Relaxed structures: Pt2GeSi

In Pt2GeSi, every Pt atom was replaced by Co or Pd. Each began in the structure of Pt2GeSi, and the atoms and the lattice relaxed within its symmetry.

Co2GeSi (Pmma), spin-polarized, unstable to distortion according to a learned potential, relaxed in PBE (VASP):
{"group": "Pmma", "cell": {"a": 4.467, "b": 4.466, "c": 4.892}, "sites": [["Co", "2e", 0.25, 0, 0.1636], ["Co", "2f", 0.25, 0.5, 0.8334], ["Ge", "2e", 0.25, 0, 0.6608], ["Si", "2f", 0.25, 0.5, 0.338]]}

Co2GeSi (Pmma), held on the lattice of Pt2GeSi, spin-polarized, relaxed in PBE (VASP):
{"group": "Pmma", "cell": {"a": 4.973, "b": 4.979, "c": 5.051}, "sites": [["Co", "2e", 0.25, 0, 0.8316], ["Co", "2f", 0.25, 0.5, 0.171], ["Ge", "2e", 0.25, 0, 0.3333], ["Si", "2f", 0.25, 0.5, 0.668]]}
